Orthorhombic BaBF5 from first principles

The starting structure is a calculated one, made by putting other elements into a structure from the Materials Project or the Crystallography Open Database and relaxing it with the learned potential PET-OMat.

Our DFT code relaxed the cell in HSE06, with our DFT code's soft PAW datasets, plane waves to 420 eV, Gaussian smearing of 0.02 eV. That geometry also served for r2SCAN+SOC (our DFT code). A copy was also relaxed with r2SCAN (our DFT code).

Computing times, on virtual CPUs of a shared AMD EPYC server
Method | k-points | One run
HSE06 (our DFT code) | 6×3×6 | 2.2 min on 2 CPUs
r2SCAN (our DFT code) | 6×3×6 | 78 s on 1 CPU
r2SCAN-L (VASP) | 6×3×6 | not given
r2SCAN+SOC (our DFT code) | 6×3×6 | 98 s on 2 CPUs
sX-LDA (VASP) | 3×2×4 | not given
One run is the wall time to compute the 14-atom cell from scratch, at fixed geometry with those k-points, plus any analysis of its bands, orbitals and charges, which differs between methods.

Band gap (eV): HSE06 gives 9.84, r2SCAN gives 8.70, r2SCAN+SOC gives 8.53
Formation energy (eV/atom): HSE06 gives −3.547, r2SCAN gives −3.653
Volume per atom (Å³): HSE06 gives 13.93, r2SCAN gives 13.57
Harmonic-mean electron mass (m_e): r2SCAN gives 0.592, r2SCAN+SOC gives 0.601

At 0 K, PBEsol in our DFT code finds a vibration that is very soft or unstable.

The crystal is orthorhombic (Pmn21). Its primitive cell in extended XYZ format, in Å:
14
Lattice="5.0045 0 0 0 8.6078 0 0 0 4.5287" pbc="T T T"
B 0 5.513 0.424
B 2.502 3.095 2.688
F 0 4.203 0.02
F 2.502 4.405 2.285
F 0 5.64 1.81
F 2.502 2.968 4.075
F 0 8.487 2.261
F 2.502 0.121 4.525
F 1.137 6.193 4.471
F 1.365 2.415 2.206
F 3.867 6.193 4.471
F 3.639 2.415 2.206
Ba 0 1.387 0.008
Ba 2.502 7.221 2.273

B has 4 F at 1.37 to 1.41 Å.